Li4NF (P-43m)

This crystal was modelled from Ag4NF (P-43m; itself made from Cu2O by substitution) by replacing Ag by Li.

Method
PBEsol: plane-wave DFT (VASP), gave the structure
PET-MAD-S 1.6: machine-learned potential, relaxed for itself

Computing times, on virtual CPUs of a shared server
Method | k-points | One run
PBEsol (VASP) | 7×7×7 | 17 s on 1 CPU
PET-MAD-S 1.6 | n/a | under 1 s on 1 CPU
One run is the wall time to compute the 6-atom cell from scratch, at fixed geometry with those k-points, plus any analysis of its bands, orbitals and charges, which differs between methods.

A machine-learned potential finds that this structure, once disturbed, distorts and gains at least 188 meV per atom.

Properties
Band gap (eV): PBEsol gives 0.68
Formation energy (eV/atom): PBEsol gives −1.007, PET-MAD-S 1.6 gives −1.108
Volume per atom (Å³): PBEsol gives 12.79, PET-MAD-S 1.6 gives 12.92
Harmonic-mean electron mass (m_e): PBEsol gives 0.249

In PBEsol the gap is indirect; the valence edge is mainly N p.

Stability
At 0 K, PET-MAD-S 1.6 finds it unstable, with imaginary vibration at the zone centre (down to 125i cm⁻¹).

Structure
data_Li4NF
_symmetry_space_group_name_H-M 'P-43m'
_symmetry_Int_Tables_number 215
_cell_length_a 4.25
_cell_length_b 4.25
_cell_length_c 4.25
_cell_angle_alpha 90
_cell_angle_beta 90
_cell_angle_gamma 90
loop_
_atom_site_label
_atom_site_fract_x
_atom_site_fract_y
_atom_site_fract_z
N1 0 0 0
F1 0.5 0.5 0.5
Li1 0.249 0.249 0.751